Relaxed structures: Ti2Ir9Ni

One point defect at a time was put into Ti2Ir9Ni: Ir vacancy (site 3 of 4); N interstitial; H interstitial. The perfect cell has 48 atoms. Its lattice was held, and the atoms relaxed.

Ti2Ir9Ni (P4/mmm), relaxed in r2SCAN:
{"group": "P4/mmm", "cell": {"a": 3.823, "c": 11.503}, "sites": [["Ir", "1c", 0.5, 0.5, 0], ["Ir", "2e", 0, 0.5, 0.5], ["Ir", "2h", 0.5, 0.5, 0.3325], ["Ir", "4i", 0, 0.5, 0.1639], ["Ni", "1a", 0, 0, 0], ["Ti", "2g", 0, 0, 0.3306]]}

Ti2Ir9Ni (P4/mmm), relaxed in PBEsol:
{"group": "P4/mmm", "cell": {"a": 3.806, "c": 11.457}, "sites": [["Ir", "1c", 0.5, 0.5, 0], ["Ir", "2e", 0, 0.5, 0.5], ["Ir", "2h", 0.5, 0.5, 0.3324], ["Ir", "4i", 0, 0.5, 0.164], ["Ni", "1a", 0, 0, 0], ["Ti", "2g", 0, 0, 0.331]]}

A neutral Ir vacancy (site 3 of 4) in Ti2Ir9Ni (P4/mmm), 48-atom cell, relaxed in r2SCAN:
{"group": "I4mm", "cell": {"a": 7.646, "c": 23.005}, "sites": [["Ir", "2a", 0, 0, 0.0838], ["Ir", "2a", 0, 0, 0.2507], ["Ir", "2a", 0, 0, 0.5831], ["Ir", "2a", 0, 0, 0.7496], ["Ir", "2a", 0, 0, 0.9161], ["Ir", "4b", 0, 0.5, 0.0824], ["Ir", "4b", 0, 0.5, 0.2506], ["Ir", "4b", 0, 0.5, 0.4162], ["Ir", "8d", 0, 0.2467, 0.5001], ["Ir", "8d", 0, 0.247, 0.3318], ["Ir", "8d", 0, 0.2493, 0.9996], ["Ir", "8d", 0, 0.2496, 0.8325], ["Ir", "8d", 0, 0.2507, 0.1683], ["Ir", "8d", 0, 0.2508, 0.6675], ["Ni", "8c", 0.2486, 0.2486, 0.7501], ["Ti", "8c", 0.2455, 0.2455, 0.4152], ["Ti", "8c", 0.2489, 0.2489, 0.0853]]}

A neutral Ir vacancy (site 3 of 4) in Ti2Ir9Ni (P4/mmm), 48-atom cell, relaxed in PBEsol:
{"group": "I4mm", "cell": {"a": 7.612, "c": 22.913}, "sites": [["Ir", "2a", 0, 0, 0.0838], ["Ir", "2a", 0, 0, 0.2506], ["Ir", "2a", 0, 0, 0.5833], ["Ir", "2a", 0, 0, 0.7497], ["Ir", "2a", 0, 0, 0.916], ["Ir", "4b", 0, 0.5, 0.0826], ["Ir", "4b", 0, 0.5, 0.2506], ["Ir", "4b", 0, 0.5, 0.4162], ["Ir", "8d", 0, 0.2469, 0.5002], ["Ir", "8d", 0, 0.247, 0.3318], ["Ir", "8d", 0, 0.2494, 0.9995], ["Ir", "8d", 0, 0.2497, 0.8326], ["Ir", "8d", 0, 0.2506, 0.1683], ["Ir", "8d", 0, 0.2508, 0.6676], ["Ni", "8c", 0.2487, 0.2487, 0.7502], ["Ti", "8c", 0.2451, 0.2451, 0.4154], ["Ti", "8c", 0.2491, 0.2491, 0.0849]]}

A neutral N interstitial in Ti2Ir9Ni (P4/mmm), 48-atom cell, relaxed in r2SCAN:
{"group": "I4/mmm", "cell": {"a": 7.646, "c": 23.005}, "sites": [["Ir", "8f", 0.25, 0.25, 0.25], ["Ir", "8i", 0, 0.2638, 0], ["Ir", "8j", 0, 0.2514, 0.5], ["Ir", "16m", 0.2478, 0.2478, 0.4155], ["Ir", "16n", 0, 0.25, 0.3315], ["Ir", "16n", 0, 0.2505, 0.1683], ["N", "2a", 0, 0, 0], ["Ni", "4d", 0, 0.5, 0.25], ["Ni", "4e", 0, 0, 0.25], ["Ti", "4e", 0, 0, 0.0899], ["Ti", "4e", 0, 0, 0.4152], ["Ti", "8g", 0, 0.5, 0.0868]]}

A neutral N interstitial in Ti2Ir9Ni (P4/mmm), 48-atom cell, relaxed in PBEsol:
{"group": "I4/mmm", "cell": {"a": 7.612, "c": 22.913}, "sites": [["Ir", "8f", 0.25, 0.25, 0.25], ["Ir", "8i", 0, 0.2634, 0], ["Ir", "8j", 0, 0.2512, 0.5], ["Ir", "16m", 0.2479, 0.2479, 0.4154], ["Ir", "16n", 0, 0.25, 0.3315], ["Ir", "16n", 0, 0.2505, 0.1683], ["N", "2a", 0, 0, 0], ["Ni", "4d", 0, 0.5, 0.25], ["Ni", "4e", 0, 0, 0.25], ["Ti", "4e", 0, 0, 0.0895], ["Ti", "4e", 0, 0, 0.4153], ["Ti", "8g", 0, 0.5, 0.0866]]}

A neutral H interstitial in Ti2Ir9Ni (P4/mmm), 48-atom cell, relaxed in r2SCAN:
{"group": "I4/mmm", "cell": {"a": 7.646, "c": 23.005}, "sites": [["H", "2a", 0, 0, 0], ["Ir", "8f", 0.25, 0.25, 0.25], ["Ir", "8i", 0, 0.2533, 0], ["Ir", "8j", 0, 0.2503, 0.5], ["Ir", "16m", 0.2495, 0.2495, 0.4161], ["Ir", "16n", 0, 0.2499, 0.3319], ["Ir", "16n", 0, 0.2506, 0.1682], ["Ni", "4d", 0, 0.5, 0.25], ["Ni", "4e", 0, 0, 0.2502], ["Ti", "4e", 0, 0, 0.0886], ["Ti", "4e", 0, 0, 0.4153], ["Ti", "8g", 0, 0.5, 0.085]]}

A neutral H interstitial in Ti2Ir9Ni (P4/mmm), 48-atom cell, relaxed in PBEsol:
{"group": "I4/mmm", "cell": {"a": 7.612, "c": 22.913}, "sites": [["H", "2a", 0, 0, 0], ["Ir", "8f", 0.25, 0.25, 0.25], ["Ir", "8i", 0, 0.2535, 0], ["Ir", "8j", 0, 0.2501, 0.5], ["Ir", "16m", 0.2496, 0.2496, 0.416], ["Ir", "16n", 0, 0.2499, 0.3319], ["Ir", "16n", 0, 0.2505, 0.1681], ["Ni", "4d", 0, 0.5, 0.25], ["Ni", "4e", 0, 0, 0.2502], ["Ti", "4e", 0, 0, 0.0882], ["Ti", "4e", 0, 0, 0.4155], ["Ti", "8g", 0, 0.5, 0.0849]]}
